Computed properties of La6SeSO6 (R3)

La6SeSO6 was derived from La3SO3 (R-3) by replacing 50% of the S by Se in an ordered pattern.

VASP relaxed the cell in HSE06, with PBE PAW potentials (O, S, Se, La), a 520 eV cutoff, Gaussian smearing of 0.02 eV, 25% exact exchange screened at 0.2 1/Å, and energies, forces and stresses corrected to twice the k-points along each axis by r2SCAN's change. That geometry also served for G0W0@HSE06 (VASP). A copy was also relaxed with r2SCAN (VASP).

Computing times, on virtual CPUs of a shared Intel Xeon server
Method | k-points | One run
HSE06 (VASP) | 2×2×2 | 7.8 min on 16 CPUs
r2SCAN (VASP) | 4×4×4 | 5.1 min on 8 CPUs
B3LYP (VASP) | 2×2×2 | 2.6 min on 12 CPUs
G0W0@HSE06 (VASP) | 2×2×2 | 38 min on 16 CPUs
evGW0@r2SCAN (VASP) | 2×2×2 | 16 min on 16 CPUs
One run is the wall time to compute the 14-atom cell from scratch, at fixed geometry with those k-points, plus any analysis of its bands, orbitals and charges, which differs between methods. Semilocal runs correct the energies, forces and stresses of HSE06 (VASP) for a coarse k-mesh, and a single run's time leaves them out.

The G0W0@HSE06 gap is rough, as its basis and k-mesh aren't fully converged. The formation energy's elemental references include the S8 molecule. The HSE06 k-mesh is coarse, which can put its gap about 0.05 eV off.

The crystal is trigonal, R3 (No. 146, hexagonal axes), with a = 7.009 Å, c = 21.011 Å. Its sites are O 9b (0.3323, 0.3347, 0.2908), 9b (0.0013, 0.3332, 0.0425); Se 3a (0, 0, 0.1667); S 3a (0, 0, 0.8333); La 9b (0.3367, 0.0008, 0.2612), 9b (0.6631, 0.0001, 0.0722).

At 0 K, the machine-learned potential SevenNet-0 finds no imaginary vibration at the zone centre.

Property | HSE06 | G0W0@HSE06 | r2SCAN
Band gap (eV) | 0.81 | 1.40 | 0.35
Formation energy (eV/atom) | −3.232 | n/a | −3.361
Volume per atom (Å³) | 21.28 | n/a | 21.46
Harmonic-mean electron mass (m_e) | n/a | n/a | 0.778
Harmonic-mean hole mass (m_e) | n/a | n/a | 2.41

In HSE06 the gap is indirect; the conduction edge is mainly La d. The self-consistent evGW0@r2SCAN in the program VASP gives a band gap of 1.43 eV.